Relaxed structures: TaCoAl10

Biaxial strain was applied to TaCoAl10 in the (0001) plane. Positive strain is tensile. The atoms and the rest of the lattice relaxed, so that the only stress is the imposed one.

TaCoAl10 (R-3), -0.8% biaxial strain in the (0001) plane, relaxed in PBEsol (VASP):
{"group": "R-3", "cell": {"a": 4.87, "c": 26.251}, "sites": [["Al", "6c", 0, 0, 0.167], ["Al", "6c", 0, 0, 0.3313], ["Al", "18f", 0.0076, 0.3501, 0.7478], ["Co", "3a", 0, 0, 0], ["Ta", "3b", 0, 0, 0.5]]}

TaCoAl10 (R-3), -1.6% biaxial strain in the (0001) plane, relaxed in PBEsol (VASP):
{"group": "R-3", "cell": {"a": 4.831, "c": 26.37}, "sites": [["Al", "6c", 0, 0, 0.1668], ["Al", "6c", 0, 0, 0.3316], ["Al", "18f", 0.0075, 0.3257, 0.0812], ["Co", "3a", 0, 0, 0], ["Ta", "3b", 0, 0, 0.5]]}

TaCoAl10 (R-3), -2.4% biaxial strain in the (0001) plane, relaxed in PBEsol (VASP):
{"group": "R-3", "cell": {"a": 4.792, "c": 26.504}, "sites": [["Al", "6c", 0, 0, 0.1665], ["Al", "6c", 0, 0, 0.3318], ["Al", "18f", 0.006, 0.3257, 0.0813], ["Co", "3a", 0, 0, 0], ["Ta", "3b", 0, 0, 0.5]]}

TaCoAl10 (R-3), -2.4% biaxial strain in the (0001) plane, other dimensions held, relaxed in PBEsol (VASP):
{"group": "R-3", "cell": {"a": 4.792, "c": 26.139}, "sites": [["Al", "6c", 0, 0, 0.1668], ["Al", "6c", 0, 0, 0.3317], ["Al", "18f", 0.0064, 0.3253, 0.0812], ["Co", "3a", 0, 0, 0], ["Ta", "3b", 0, 0, 0.5]]}
